Relaxed structures: Na2LiO3

In Na2LiO3, every O atom was replaced by S or Se. Each began in the structure of Na2LiO3, and the atoms and the lattice relaxed within its symmetry.

Na2LiS3 (Cm), relaxed in PBEsol:
{"group": "Cm", "cell": {"a": 7.715, "b": 14.437, "c": 5.295, "beta": 118.94}, "sites": [["Li", "4b", 0.1836, 0.3371, 0.2439], ["Na", "2a", 0.3707, 0.5, 0.8319], ["Na", "2a", 0.3794, 0, 0.3537], ["Na", "4b", 0.2325, 0.1795, 0.6949], ["S", "2a", 0.1045, 0, 0.5807], ["S", "2a", 0.2966, 0.5, 0.2705], ["S", "4b", 0.1031, 0.3574, 0.7261], ["S", "4b", 0.4052, 0.2061, 0.3167]]}

Na2LiSe3 (Cm), relaxed in PBEsol:
{"group": "Cm", "cell": {"a": 8.187, "b": 15.234, "c": 5.465, "beta": 120.29}, "sites": [["Li", "4b", 0.1742, 0.3393, 0.2642], ["Na", "2a", 0.3805, 0, 0.343], ["Na", "2a", 0.3877, 0.5, 0.8325], ["Na", "4b", 0.2305, 0.1813, 0.6803], ["Se", "2a", 0.1269, 0, 0.5956], ["Se", "2a", 0.2897, 0.5, 0.2488], ["Se", "4b", 0.1116, 0.3631, 0.7464], ["Se", "4b", 0.3913, 0.214, 0.2991]]}
